Relaxed structures: TiTaNiAu

Films of TiTaNiAu with (110) faces were cut to different thicknesses. Each has the bulk's composition, and bare surfaces. The in-plane lattice was held at the bulk's, and all atoms relaxed.

TiTaNiAu (P4mm), relaxed in r2SCAN+rVV10:
{"group": "P4mm", "cell": {"a": 3.184, "c": 6.023}, "sites": [["Au", "1b", 0.5, 0.5, 0.7497], ["Ni", "1a", 0, 0, 0.4933], ["Ta", "1b", 0.5, 0.5, 0.2845], ["Ti", "1a", 0, 0, 0.9972]]}

The (110) surface of TiTaNiAu (P4mm), 4.5 Å film, relaxed in r2SCAN:
8
Lattice="6.0456 0 0 0 4.5176 0 0 0 15.2492" pbc="T T F"
Au 1.469 0 6.416
Ta 4.29 0 6.647
Ti 0.076 2.259 6.564
Ni 3.084 2.259 6.587
Ta 4.29 2.259 8.602
Ti 0.076 0 8.685
Ni 3.084 0 8.662
Au 1.469 2.259 8.833

The (110) surface of TiTaNiAu (P4mm), 4.5 Å film, relaxed in PBEsol:
8
Lattice="5.9866 0 0 0 4.4981 0 0 0 15.2492" pbc="T T F"
Au 1.453 0 6.436
Ta 4.259 0 6.644
Ti 0.073 2.249 6.558
Ni 3.047 2.249 6.592
Ta 4.259 2.249 8.605
Ti 0.073 0 8.691
Ni 3.047 0 8.657
Au 1.453 2.249 8.814

The (110) surface of TiTaNiAu (P4mm), 4.5 Å film, relaxed in r2SCAN+rVV10:
8
Lattice="6.0236 0 0 0 4.5027 0 0 0 15.2492" pbc="T T F"
Au 1.463 0 6.424
Ta 4.277 0 6.645
Ti 0.078 2.251 6.558
Ni 3.069 2.251 6.592
Ta 4.277 2.251 8.604
Ti 0.078 0 8.691
Ni 3.069 0 8.657
Au 1.463 2.251 8.826

The (110) surface of TiTaNiAu (P4mm), 6.7 Å film, relaxed in r2SCAN:
12
Lattice="6.0456 0 0 0 4.5176 0 0 0 17.4983" pbc="T T F"
Au 1.46 0 6.407
Ti 0.051 2.259 6.49
Ni 3.124 2.259 6.59
Ta 4.26 0 6.667
Ti 0.085 0 8.749
Ni 3.005 0 8.749
Au 1.508 2.259 8.749
Ta 4.368 2.259 8.749
Ta 4.26 0 10.831
Ni 3.124 2.259 10.908
Ti 0.051 2.259 11.008
Au 1.46 0 11.091

The (110) surface of TiTaNiAu (P4mm), 6.7 Å film, relaxed in PBEsol:
12
Lattice="5.9866 0 0 0 4.4981 0 0 0 17.4983" pbc="T T F"
Au 1.448 0 6.431
Ti 0.044 2.249 6.5
Ni 3.084 2.249 6.598
Ta 4.233 0 6.663
Ti 0.08 0 8.749
Ni 2.976 0 8.749
Au 1.492 2.249 8.749
Ta 4.329 2.249 8.749
Ta 4.233 0 10.836
Ni 3.084 2.249 10.901
Ti 0.044 2.249 10.998
Au 1.448 0 11.068

The (110) surface of TiTaNiAu (P4mm), 6.7 Å film, relaxed in r2SCAN+rVV10:
12
Lattice="6.0236 0 0 0 4.5027 0 0 0 17.4983" pbc="T T F"
Au 1.457 0 6.419
Ti 0.054 2.251 6.489
Ni 3.106 2.251 6.595
Ta 4.246 0 6.665
Ti 0.084 0 8.749
Ni 2.995 0 8.749
Au 1.502 2.251 8.749
Ta 4.354 2.251 8.749
Ta 4.246 0 10.833
Ni 3.106 2.251 10.903
Ti 0.054 2.251 11.01
Au 1.457 0 11.079

The (110) surface of TiTaNiAu (P4mm), 9.0 Å film, relaxed in r2SCAN:
16
Lattice="6.0456 0 0 0 4.5176 0 0 0 19.7475" pbc="T T F"
Au 1.452 0 6.41
Ti 0.032 2.259 6.502
Ta 4.254 0 6.646
Ni 3.131 2.259 6.591
Ti 0.048 0 8.713
Ni 3.053 0 8.743
Au 1.513 2.259 8.745
Ta 4.355 2.259 8.744
Au 1.513 0 11.003
Ta 4.355 0 11.003
Ti 0.048 2.259 11.034
Ni 3.053 2.259 11.004
Ta 4.254 2.259 13.102
Ti 0.032 0 13.245
Ni 3.131 0 13.157
Au 1.452 2.259 13.337

The (110) surface of TiTaNiAu (P4mm), 9.0 Å film, relaxed in PBEsol:
16
Lattice="5.9866 0 0 0 4.4981 0 0 0 19.7475" pbc="T T F"
Au 1.441 0 6.439
Ti 0.029 2.249 6.513
Ta 4.23 0 6.648
Ni 3.092 2.249 6.603
Ti 0.044 0 8.72
Ni 3.018 0 8.748
Ta 4.315 2.249 8.747
Au 1.495 2.249 8.754
Au 1.495 0 10.994
Ta 4.315 0 11.001
Ti 0.044 2.249 11.028
Ni 3.018 2.249 10.999
Ni 3.092 0 13.145
Ta 4.23 2.249 13.099
Ti 0.029 0 13.234
Au 1.441 2.249 13.308

The (110) surface of TiTaNiAu (P4mm), 9.0 Å film, relaxed in r2SCAN+rVV10:
16
Lattice="6.0236 0 0 0 4.5027 0 0 0 19.7475" pbc="T T F"
Au 1.449 0 6.426
Ti 0.036 2.251 6.504
Ta 4.24 0 6.648
Ni 3.113 2.251 6.599
Ti 0.048 0 8.717
Ni 3.038 0 8.745
Ta 4.34 2.251 8.747
Au 1.508 2.251 8.751
Au 1.508 0 10.997
Ta 4.34 0 11.001
Ti 0.048 2.251 11.03
Ni 3.038 2.251 11.003
Ni 3.113 0 13.149
Ta 4.24 2.251 13.1
Ti 0.036 0 13.243
Au 1.449 2.251 13.322
